Relaxed structures: W2MoO9

A uniaxial stress strained W2MoO9 along [0001]. Positive strain is tensile. Indices refer to the conventional cell of the ordered crystal (P-3m1). On the cubic axes of the simpler crystal in which Mo and W aren't told apart, [0001] is of the type <111>. The atoms and the rest of the lattice relaxed, so that the only stress is the imposed one.

W2MoO9 (P-3m1), unstable to distortion according to a learned potential, relaxed in r2SCAN (VASP):
{"group": "P-3m1", "cell": {"a": 5.379, "c": 6.586}, "sites": [["Mo", "1a", 0, 0, 0], ["O", "3f", 0, 0.5, 0.5], ["O", "6i", 0.1663, 0.3326, 0.834], ["W", "2d", "1/3", "2/3", 0.6673]]}

W2MoO9 (P-3m1), -1.5% uniaxial strain along [0001], relaxed in r2SCAN (VASP):
{"group": "P-3m1", "cell": {"a": 5.408, "c": 6.487}, "sites": [["Mo", "1a", 0, 0, 0], ["O", "3f", 0, 0.5, 0.5], ["O", "6i", 0.1663, 0.3326, 0.834], ["W", "2d", "1/3", "2/3", 0.6673]]}

W2MoO9 (P-3m1), -1.5% uniaxial strain along [0001], relaxed in PBEsol (GPAW):
{"group": "P-3m1", "cell": {"a": 5.398, "c": 6.474}, "sites": [["Mo", "1a", 0, 0, 0], ["O", "3f", 0, 0.5, 0.5], ["O", "6i", 0.1663, 0.3325, 0.834], ["W", "2d", "1/3", "2/3", 0.6674]]}

W2MoO9 (P-3m1), +1.5% uniaxial strain along [0001], relaxed in r2SCAN (VASP):
{"group": "P-3m1", "cell": {"a": 5.349, "c": 6.685}, "sites": [["Mo", "1a", 0, 0, 0], ["O", "3f", 0, 0.5, 0.5], ["O", "6i", 0.1663, 0.3326, 0.8339], ["W", "2d", "1/3", "2/3", 0.6672]]}

W2MoO9 (P-3m1), +1.5% uniaxial strain along [0001], relaxed in PBEsol (GPAW):
{"group": "P-3m1", "cell": {"a": 5.339, "c": 6.672}, "sites": [["Mo", "1a", 0, 0, 0], ["O", "3f", 0, 0.5, 0.5], ["O", "6i", 0.1663, 0.3326, 0.834], ["W", "2d", "1/3", "2/3", 0.6673]]}

W2MoO9 (P-3m1), +3% uniaxial strain along [0001], relaxed in r2SCAN (VASP):
{"group": "P-3m1", "cell": {"a": 5.32, "c": 6.784}, "sites": [["Mo", "1a", 0, 0, 0], ["O", "3f", 0, 0.5, 0.5], ["O", "6i", 0.1663, 0.3327, 0.8339], ["W", "2d", "1/3", "2/3", 0.6672]]}

W2MoO9 (P-3m1), +3% uniaxial strain along [0001], relaxed in PBEsol (GPAW):
{"group": "P-3m1", "cell": {"a": 5.31, "c": 6.77}, "sites": [["Mo", "1a", 0, 0, 0], ["O", "3f", 0, 0.5, 0.5], ["O", "6i", 0.1663, 0.3326, 0.8339], ["W", "2d", "1/3", "2/3", 0.6672]]}

W2MoO9 (P-3m1), +3% uniaxial strain along [0001], other dimensions held, relaxed in r2SCAN (VASP):
{"group": "P-3m1", "cell": {"a": 5.379, "c": 6.784}, "sites": [["Mo", "1a", 0, 0, 0], ["O", "3f", 0, 0.5, 0.5], ["O", "6i", 0.1664, 0.3328, 0.8338], ["W", "2d", "1/3", "2/3", 0.6671]]}

W2MoO9 (P-3m1), +3% uniaxial strain along [0001], other dimensions held, relaxed in PBEsol (GPAW):
{"group": "P-3m1", "cell": {"a": 5.368, "c": 6.77}, "sites": [["Mo", "1a", 0, 0, 0], ["O", "3f", 0, 0.5, 0.5], ["O", "6i", 0.1664, 0.3328, 0.8338], ["W", "2d", "1/3", "2/3", 0.6672]]}
